Monoclinic KLi5F6 from first principles

This crystal was derived from KF (Fm-3m) by replacing 83.3% of the K by Li in an ordered pattern.

How was it computed?
Our DFT code relaxed the cell in HSE06, with our DFT code's soft PAW datasets, plane waves to 420 eV, Gaussian smearing of 0.02 eV. That geometry also served for mBJ (VASP). A copy was also relaxed with r2SCAN (our DFT code) and the machine-learned potential PET-MAD-S 1.6.

Computing times, on virtual CPUs of a shared AMD EPYC server
Method | k-points | One run
HSE06 (our DFT code) | 4×5×5 | 43 s on 2 CPUs
HSE06 (VASP) | 3×3×3 | not given
r2SCAN (our DFT code) | 4×5×5 | 21 s on 1 CPU
mBJ (VASP) | 4×5×5 | not given
TASK (VASP) | 4×5×5 | not given
HSEsol (our DFT code) | 3×3×3 | 25 s on 1 CPU
HSE06+BSE (VASP) | 3×4×4 | not given
PET-MAD-S 1.6 | n/a | under 1 s on 1 CPU
One run is the wall time to compute the 12-atom cell from scratch, at fixed geometry with those k-points, plus any analysis of its bands, orbitals and charges, which differs between methods. Semilocal runs correct the energies, forces and stresses of HSE06 (VASP) and HSEsol (our DFT code) for a coarse k-mesh, and a single run's time leaves them out. The time of a method with +BSE in its name includes its semilocal bands and screening, but not the run whose gap it borrows.

A machine-learned potential finds that this structure, once disturbed, distorts and gains at least 42 meV per atom.

Where are the atoms?
data_KLi5F6
_symmetry_space_group_name_H-M 'C2/m'
_symmetry_Int_Tables_number 12
_cell_length_a 5.292
_cell_length_b 9.41
_cell_length_c 5.258
_cell_angle_alpha 90
_cell_angle_beta 109.21
_cell_angle_gamma 90
loop_
_atom_site_label
_atom_site_fract_x
_atom_site_fract_y
_atom_site_fract_z
F1 0.2126 0.3048 0.2515
F2 0.2634 0 0.187
Li1 0 0.1735 0
Li2 0 0.5 0
Li3 0 0.3148 0.5
K1 0 0 0.5

K has 6 F at 2.47 to 2.48 Å.

What does the calculation predict?
Property | Method and value
Band gap (eV) | HSE06 gives 9.66, r2SCAN gives 8.51, mBJ gives 11.48
Formation energy (eV/atom) | HSE06 gives −2.903, r2SCAN gives −3.010, PET-MAD-S 1.6 gives −3.037
Volume per atom (Å³) | HSE06 gives 10.30, r2SCAN gives 10.07, PET-MAD-S 1.6 gives 10.14
Harmonic-mean electron mass (m_e) | r2SCAN gives 0.749, mBJ gives 0.813

In HSE06 the gap is nearly direct in this ordered cell; the conduction edge is mainly F s and Li s. Excitons were added by the Bethe-Salpeter equation (HSE06+BSE, in VASP), on PBEsol bands moved rigidly to the gap of HSE06. A supercell's folded zone can make an indirect gap and its exciton count as direct. In tests, such excitons' binding energies lay up to 35% above those of published calculations. The ions are held still. In a polar crystal their screening weakens the real binding, at times severalfold if it is well under 1 eV. The equation's k-mesh and limited bands can put its refractive index 5% off, or 10% near the absorption edge. HSE06's gap is often 1 to 3 eV too narrow in a wide-gap crystal, and about 1 eV in a thin film, which puts the excitons too low by as much, and an index up to 15% too high. In HSE06+BSE, the lowest direct exciton's binding energy is 2.18 eV, the lowest bright exciton's energy is 7.50 eV and the mean refractive index at 589 nm is 1.49. The binding energy counts from the smallest direct gap, and that exciton is bright. The cohesive energies that follow leave out zero-point motion and spin-orbit coupling. Auxiliary-field quantum Monte Carlo (AFQMC, in our DFT code with VASP) gives a cohesive energy of 4.23 ± 0.07 eV/atom at the HSE06 geometry, while PBEsol gives 4.27, r2SCAN gives 4.17, Hartree-Fock gives 3.09 and the RPA on Hartree-Fock's orbitals gives 4.00.

What is known of its stability?
At 0 K, PBEsol in our DFT code finds it unstable against strain.